BaSr2Pd6Sn3 (C2/m)

BaSr2Pd6Sn3 was modelled from BaRh2Sn (R-3m) by replacing Rh by Pd, then replacing 66.7% of the Ba by Sr in an ordered pattern.

The geometry is from PBEsol (420 eV cutoff) under symmetry constraints. Values from the machine-learned potential PET-MAD-S 1.6 and r2SCAN follow a separate relaxation.

Computing times, on virtual CPUs of a shared AMD EPYC server
Method | k-points | One run
PBEsol | 6×6×6 | 2.6 min on 1 CPU
r2SCAN | 6×6×6 | 2.1 min on 2 CPUs
PET-MAD-S 1.6 | n/a | under 1 s on 1 CPU
One run is the wall time to compute the 12-atom cell from scratch, at fixed geometry with those k-points, plus any analysis of its bands, orbitals and charges, which differs between methods.

The density of states is a broadened average over interpolated bands, and can be 20% or more from the value at the Fermi level itself.

The crystal is monoclinic, C2/m (No. 12), with a = 7.936 Å, b = 13.783 Å, c = 5.883 Å, β = 116.7°. Its sites are Pd 8j (0.196, 0.1658, 0.585), 4i (0.301, 0, 0.398); Sn 4h (0, 0.3317, 1/2), 2c (0, 0, 1/2); Sr 4g (0, 0.1674, 0); Ba 2b (0, 1/2, 0).

Property | Method and value
Formation energy (eV/atom) | PBEsol gives −0.696, PET-MAD-S 1.6 gives −0.749, r2SCAN gives −0.734
Volume per atom (Å³) | PBEsol gives 23.95, PET-MAD-S 1.6 gives 24.64, r2SCAN gives 24.69
Bulk modulus (GPa) | PBEsol gives 61, PET-MAD-S 1.6 gives 57, r2SCAN gives 61
Density of states within 0.4 eV of E_F (states/eV per atom) | PBEsol gives 0.53, r2SCAN gives 0.52
Shear modulus (GPa) | PBEsol gives 27, PET-MAD-S 1.6 gives 25, r2SCAN gives 26
Debye temperature from elasticity (K) | PBEsol gives 218, PET-MAD-S 1.6 gives 212, r2SCAN gives 215

It has no band gap in PBEsol.

At 0 K, PBEsol finds no imaginary vibration at the zone centre.